Relaxed structures: Mg2CdZn3S6

One point defect at a time was put into Mg2CdZn3S6: S vacancy (site 2 of 6); Mg-on-Zn antisite (site 1 of 3); Zn vacancy (site 3 of 3). The perfect cell has 36 atoms. Its lattice was held, and the atoms relaxed.

Mg2CdZn3S6 (P3m1), relaxed in LDA (VASP):
{"group": "P3m1", "cell": {"a": 3.863, "c": 19.109}, "sites": [["Cd", "1c", "2/3", "1/3", 0.8328], ["Mg", "1b", "1/3", "2/3", 0.6582], ["Mg", "1c", "2/3", "1/3", 0.1707], ["S", "1a", 0, 0, 0.3728], ["S", "1a", 0, 0, 0.8864], ["S", "1b", "1/3", "2/3", 0.2156], ["S", "1b", "1/3", "2/3", 0.5312], ["S", "1c", "2/3", "1/3", 0.0437], ["S", "1c", "2/3", "1/3", 0.7031], ["Zn", "1a", 0, 0, 0.0063], ["Zn", "1a", 0, 0, 0.4933], ["Zn", "1b", "1/3", "2/3", 0.3358]]}

A neutral S vacancy (site 2 of 6) in Mg2CdZn3S6 (P3m1), 36-atom cell, relaxed in LDA (VASP):
35
Lattice="0 6.6905 0 -5.7941 -3.3452 0 0 0 19.109" pbc="T T T"
S -5.741 -3.313 2.203
S -3.818 0.071 2.211
S -1.85 3.352 2.211
Cd -1.898 -1.094 3.209
Cd -5.702 -1.098 3.283
Cd -3.805 2.305 3.285
S -1.857 -1.071 5.697
S -5.596 -1.098 5.778
S -3.75 2.395 5.78
Mg -5.686 1.183 6.508
Mg -1.819 1.176 6.508
Mg -3.674 -2.12 6.902
S -5.787 1.008 8.925
S -2.019 1.172 8.925
Zn -3.729 -0.409 9.514
Zn -2.214 3.66 9.514
Zn -0.421 6.445 9.728
S -3.924 -0.084 11.846
S -2.032 3.331 11.847
S -0.057 6.656 11.947
Zn -2.031 1.092 12.592
Zn -0.068 4.383 12.592
Zn -3.897 4.438 12.678
S -1.978 1.096 14.909
S -0.039 4.427 14.908
S -3.906 4.434 14.971
Mg -3.904 2.193 15.824
Mg -0.052 2.211 15.824
Mg -1.958 5.559 15.818
S -5.768 -1.098 18.267
S -1.906 -1.099 18.27
S -3.837 2.246 18.266
Zn -5.763 -3.326 19.012
Zn -3.837 0.023 19.018
Zn -1.9 3.359 19.018

A neutral Mg-on-Zn antisite (site 1 of 3) in Mg2CdZn3S6 (P3m1), 36-atom cell, relaxed in LDA (VASP):
{"group": "P31m", "cell": {"a": 6.69, "c": 19.109}, "sites": [["Cd", "3c", 0, 0.6674, 0.1672], ["Mg", "1a", 0, 0, 0.343], ["Mg", "1a", 0, 0, 0.6619], ["Mg", "2b", "1/3", "2/3", 0.3401], ["Mg", "3c", 0, 0.6658, 0.8307], ["S", "1a", 0, 0, 0.4702], ["S", "1a", 0, 0, 0.7877], ["S", "2b", "1/3", "2/3", 0.4666], ["S", "2b", "1/3", "2/3", 0.7851], ["S", "3c", 0, 0.3338, 0.1141], ["S", "3c", 0, 0.3479, 0.6254], ["S", "3c", 0, 0.6662, 0.9574], ["S", "3c", 0, 0.6683, 0.2968], ["Zn", "2b", "1/3", "2/3", 0.6649], ["Zn", "3c", 0, 0.3331, 0.9943], ["Zn", "3c", 0, 0.3375, 0.5054]]}

A neutral Zn vacancy (site 3 of 3) in Mg2CdZn3S6 (P3m1), 36-atom cell, relaxed in LDA (VASP):
{"group": "P31m", "cell": {"a": 6.69, "c": 19.109}, "sites": [["Cd", "3c", 0, 0.3095, 0.1638], ["Mg", "3c", 0, 0.3331, 0.8332], ["Mg", "3c", 0, 0.6657, 0.3404], ["S", "1a", 0, 0, 0.0939], ["S", "1a", 0, 0, 0.6275], ["S", "2b", "1/3", "2/3", 0.1162], ["S", "2b", "1/3", "2/3", 0.6277], ["S", "3c", 0, 0.3315, 0.2943], ["S", "3c", 0, 0.3427, 0.9601], ["S", "3c", 0, 0.6663, 0.468], ["S", "3c", 0, 0.6669, 0.7861], ["Zn", "1a", 0, 0, 0.5067], ["Zn", "2b", "1/3", "2/3", 0.5071], ["Zn", "2b", "1/3", "2/3", 0.9952], ["Zn", "3c", 0, 0.6668, 0.666]]}
